Tetragonal YPd2Pb2 from first principles

YPd2Pb2 was built from YPd2Ge2 (I4/mmm) by replacing Ge by Pb.

r2SCAN: meta-GGA DFT (VASP), gave the structure
HSE06: hybrid DFT (VASP), at the r2SCAN geometry
PBEsol: plane-wave DFT (VASP), relaxed for itself
PET-MAD-S 1.6: machine-learned potential, relaxed for itself

Computing times, on virtual CPUs of a shared Intel Xeon server
Method | k-points | One run
r2SCAN (VASP) | 9×9×9 | 3.5 min on 2 CPUs
PBEsol (VASP) | 9×9×9 | 3.1 min on 1 CPU
LAK (VASP) | 9×9×9 | 4.3 min on 4 CPUs
r2SCAN-L (VASP) | 9×9×9 | 10 min on 6 CPUs
HSE06 (VASP) | 8×8×8 | 23 min on 16 CPUs
PET-MAD-S 1.6 | n/a | under 1 s on 1 CPU
One run is the wall time to compute the 5-atom cell from scratch, at fixed geometry with those k-points, plus any analysis of its bands, orbitals and charges, which differs between methods. HSE06 (VASP) takes its exact exchange from every second k-point along each axis.

A machine-learned potential finds that this structure, once disturbed, distorts and gains at least 169 meV per atom. Optical values are for the mean permittivity over polarisations, from direct transitions, broadened by 0.1 eV or more, and lack excitons, local fields and phonons. They have a k-mesh of their own (16×16×16), which can leave them a few per cent off. Free electrons have Gaussian fillings of 0.2 eV here, and an assumed damping of 0.1 eV. In tests on known metals, the reflectance of orange or red light was typically 5 points off, but up to 30 in coloured ones such as copper and gold. In tests on known crystals, the index and extinction at 193 nm were typically 0.1 off, and at times 0.6. HSE06 tends to make a metal's bands too wide and its moments too large, so a GGA is often nearer to measurement. The density of states is a broadened average over interpolated bands, and can be 20% or more from the value at the Fermi level itself.

data_YPd2Pb2
_symmetry_space_group_name_H-M 'I4/mmm'
_symmetry_Int_Tables_number 139
_cell_length_a 4.671
_cell_length_b 4.671
_cell_length_c 10.923
_cell_angle_alpha 90
_cell_angle_beta 90
_cell_angle_gamma 90
loop_
_atom_site_label
_atom_site_fract_x
_atom_site_fract_y
_atom_site_fract_z
Pb1 0 0 0.3692
Y1 0 0 0
Pd1 0 0.5 0.25

Property | r2SCAN | HSE06 | PBEsol | PET-MAD-S 1.6
Formation energy (eV/atom) | −0.394 | n/a | −0.325 | −0.382
Volume per atom (Å³) | 23.83 | n/a | 23.23 | 23.45
Reflectance at 589 nm (%) | 45.4 | n/a | 45.2 | n/a
Refractive index at 589 nm | 2.58 | n/a | 2.59 | n/a
Extinction coefficient at 193 nm | 2.15 | n/a | 2.13 | n/a
Density of states at E_F (states/eV per atom) | 0.51 | 0.41 | 0.55 | n/a
Highest phonon at Γ (cm⁻¹) | n/a | n/a | 177 | 165

It has no band gap in r2SCAN, and the states at the Fermi level are mainly Pd d and Y d. It has none in HSE06 either.

At 0 K, PBEsol finds it unstable, with imaginary vibration at the zone centre (down to 57i cm⁻¹).